Computed properties of Zn4SeTe3 (P4mm)

This crystal was derived from Fe4SeTe3 (P4mm; itself made from FeTe by substitution) by replacing Fe by Mn, then replacing Mn by Zn.

Structure relaxed by rev-vdW-DF2 in the program VASP. Also run on that structure: MS2 (GPAW) and PBE (GPAW).

Computing times, on virtual CPUs of a shared server
Method | k-points | One run
rev-vdW-DF2 (VASP) | 10×10×3 | not given
PBE (GPAW) | 10×10×3 | 5.3 min on 4 CPUs
MS2 (GPAW) | 10×10×3 | 6.6 min on 8 CPUs
One run is the wall time to compute the 8-atom cell from scratch, at fixed geometry with those k-points, plus any analysis of its bands, orbitals and charges, which differs between methods.

Spin-orbit coupling is left out of the properties listed below, though the crystal holds Te.

The crystal is tetragonal (P4mm). Its primitive cell in extended XYZ format, in Å:
8
Lattice="4.2339 0 0 0 0 -4.2338 0 11.6703 0" pbc="T T T"
Zn 2.117 11.518 0
Zn 0 11.518 -2.117
Zn 2.117 5.931 0
Zn 0 5.931 -2.117
Se 0 10.065 0
Te 0 4.225 0
Te 2.117 1.539 -2.117
Te 2.117 7.626 -2.117

Property | Method and value
Band gap (eV) | rev-vdW-DF2 gives 0.47, MS2 gives 0.64, PBE gives 0.58
Formation energy (eV/atom) | rev-vdW-DF2 gives −0.340
Volume per atom (Å³) | rev-vdW-DF2 gives 26.15
Harmonic-mean electron mass (m_e) | rev-vdW-DF2 gives 0.259
Harmonic-mean hole mass (m_e) | rev-vdW-DF2 gives 0.26

In rev-vdW-DF2 the gap is direct; the valence edge is mainly Te p; the conduction edge is mainly Zn s.

At 0 K, local-orbital LDA in the program CP2K finds no imaginary vibration at the zone centre.